Relaxed structures: Na2MgPb

Films of Na2MgPb with (10-10) faces were cut to different thicknesses. Each has the bulk's composition, and bare surfaces. The in-plane lattice was held at the bulk's, and all atoms relaxed.

Na2MgPb (P63/mmc), relaxed in PBE (VASP):
{"group": "P6_3/mmc", "cell": {"a": 5.144, "c": 10.212}, "sites": [["Mg", "2b", 0, 0, 0.25], ["Na", "4f", "1/3", "2/3", 0.5792], ["Pb", "2c", "1/3", "2/3", 0.25]]}

Na2MgPb (P63/mmc), relaxed in LDA (SIESTA):
{"group": "P6_3/mmc", "cell": {"a": 5.042, "c": 9.807}, "sites": [["Mg", "2b", 0, 0, 0.25], ["Na", "4f", "1/3", "2/3", 0.5792], ["Pb", "2c", "1/3", "2/3", 0.25]]}

The (10-10) surface of Na2MgPb (P63/mmc), 4.5 Å film, relaxed in PBE (VASP):
8
Lattice="5.1441 0 0 0 10.2124 0 0 0 15.97" pbc="T T F"
Na 0 5.69 6.497
Na 0 9.628 6.497
Pb 0 2.553 6.849
Mg 2.572 2.553 7.833
Mg 2.572 7.659 8.137
Pb 0 7.659 9.121
Na 0 0.584 9.473
Na 0 4.522 9.473

The (10-10) surface of Na2MgPb (P63/mmc), 4.5 Å film, relaxed in LDA (SIESTA):
8
Lattice="5.0418 0 0 0 9.8068 0 0 0 15.97" pbc="T T F"
Na 0 5.474 6.539
Na 0 9.236 6.539
Pb 0 2.452 6.857
Mg 2.521 2.452 7.879
Mg 2.521 7.355 8.091
Pb 0 7.355 9.113
Na 0 0.571 9.431
Na 0 4.332 9.431

The (10-10) surface of Na2MgPb (P63/mmc), 8.9 Å film, relaxed in PBE (VASP):
16
Lattice="5.1441 0 0 0 10.2124 0 0 0 20.4249" pbc="T T F"
Na 0 5.677 6.471
Na 0 9.642 6.471
Pb 0 2.553 6.595
Mg 2.572 2.553 7.929
Mg 2.572 7.659 7.933
Pb 0 7.659 9.3
Na 0 0.827 9.479
Na 0 4.28 9.479
Na 2.572 5.933 10.946
Na 2.572 9.386 10.946
Pb 2.572 2.553 11.125
Mg 0 2.553 12.492
Mg 0 7.659 12.495
Pb 2.572 7.659 13.83
Na 2.572 0.571 13.954
Na 2.572 4.535 13.954

The (10-10) surface of Na2MgPb (P63/mmc), 8.9 Å film, relaxed in LDA (SIESTA):
16
Lattice="5.0418 0 0 0 9.8068 0 0 0 20.4249" pbc="T T F"
Na 0 5.463 6.568
Na 0 9.247 6.568
Pb 0 2.452 6.688
Mg 2.521 2.452 8.001
Mg 2.521 7.355 7.958
Pb 0 7.355 9.337
Na 0 0.788 9.508
Na 0 4.115 9.508
Na 2.521 5.692 10.917
Na 2.521 9.018 10.917
Pb 2.521 2.452 11.088
Mg 0 7.355 12.424
Mg 0 2.452 12.467
Pb 2.521 7.355 13.737
Na 2.521 0.56 13.857
Na 2.521 4.343 13.857

The (10-10) surface of Na2MgPb (P63/mmc), 13.4 Å film, relaxed in PBE (VASP):
24
Lattice="5.1441 0 0 0 10.2124 0 0 0 24.8799" pbc="T T F"
Pb 0 2.553 6.41
Na 0 5.691 6.411
Na 0 9.628 6.411
Mg 2.572 2.553 7.891
Mg 2.572 7.659 7.954
Pb 0 7.659 9.328
Na 0 0.856 9.412
Na 0 4.25 9.412
Na 2.572 5.891 10.938
Na 2.572 9.427 10.938
Pb 2.572 2.553 11.001
Mg 0 7.659 12.41
Mg 0 2.553 12.47
Na 2.572 0.785 13.942
Na 2.572 4.321 13.942
Pb 2.572 7.659 13.879
Na 0 5.962 15.468
Na 0 9.357 15.468
Pb 0 2.553 15.552
Mg 2.572 2.553 16.925
Mg 2.572 7.659 16.989
Na 0 0.584 18.469
Na 0 4.522 18.469
Pb 0 7.659 18.469

The (10-10) surface of Na2MgPb (P63/mmc), 13.4 Å film, relaxed in LDA (SIESTA):
24
Lattice="5.0418 0 0 0 9.8068 0 0 0 24.8799" pbc="T T F"
Pb 0 2.452 6.556
Na 0 5.472 6.565
Na 0 9.239 6.565
Mg 2.521 2.452 8.008
Mg 2.521 7.355 8.022
Pb 0 7.355 9.406
Na 0 0.816 9.495
Na 0 4.087 9.495
Pb 2.521 2.452 11.037
Na 2.521 5.656 10.964
Na 2.521 9.054 10.964
Mg 0 7.355 12.401
Mg 0 2.452 12.479
Pb 2.521 7.355 13.843
Na 2.521 0.753 13.916
Na 2.521 4.151 13.916
Na 0 5.72 15.385
Na 0 8.99 15.385
Pb 0 2.452 15.474
Mg 2.521 2.452 16.857
Mg 2.521 7.355 16.872
Na 0 0.568 18.315
Na 0 4.335 18.315
Pb 0 7.355 18.324

The (10-10) surface of Na2MgPb (P63/mmc), 17.8 Å film, relaxed in PBE (VASP):
32
Lattice="5.1441 0 0 0 10.2124 0 0 0 29.3348" pbc="T T F"
Pb 0 2.553 6.371
Na 0 5.678 6.404
Na 0 9.641 6.404
Mg 2.572 2.553 7.891
Mg 2.572 7.659 7.962
Pb 0 7.659 9.323
Na 0 0.879 9.398
Na 0 4.227 9.398
Na 2.572 5.866 10.922
Na 2.572 9.453 10.922
Pb 2.572 2.553 10.984
Mg 0 7.659 12.388
Mg 0 2.553 12.47
Pb 2.572 7.659 13.83
Na 2.572 0.812 13.933
Na 2.572 4.294 13.933
Na 0 5.918 15.402
Na 0 9.401 15.402
Pb 0 2.553 15.504
Mg 2.572 2.553 16.947
Mg 2.572 7.659 16.865
Na 0 0.76 18.412
Na 0 4.346 18.412
Pb 0 7.659 18.351
Na 2.572 5.985 19.937
Na 2.572 9.333 19.937
Pb 2.572 2.553 20.012
Mg 0 2.553 21.373
Mg 0 7.659 21.444
Na 2.572 0.572 22.931
Na 2.572 4.534 22.931
Pb 2.572 7.659 22.964

The (10-10) surface of Na2MgPb (P63/mmc), 17.8 Å film, relaxed in LDA (SIESTA):
32
Lattice="5.0418 0 0 0 9.8068 0 0 0 29.3348" pbc="T T F"
Pb 0 2.452 6.576
Na 0 5.464 6.6
Na 0 9.246 6.6
Mg 2.521 2.452 8.064
Mg 2.521 7.355 8.075
Na 0 0.833 9.535
Na 0 4.071 9.535
Pb 0 7.355 9.452
Na 2.521 5.637 11.001
Na 2.521 9.073 11.001
Pb 2.521 2.452 11.072
Mg 0 7.355 12.43
Mg 0 2.452 12.53
Pb 2.521 7.355 13.849
Na 2.521 0.776 13.953
Na 2.521 4.128 13.953
Na 0 5.679 15.381
Na 0 9.031 15.381
Pb 0 2.452 15.485
Mg 2.521 7.355 16.805
Mg 2.521 2.452 16.904
Na 0 0.734 18.334
Na 0 4.17 18.334
Pb 0 7.355 18.263
Na 2.521 5.736 19.799
Na 2.521 8.974 19.799
Pb 2.521 2.452 19.882
Mg 0 2.452 21.26
Mg 0 7.355 21.271
Na 2.521 0.561 22.735
Na 2.521 4.343 22.735
Pb 2.521 7.355 22.759
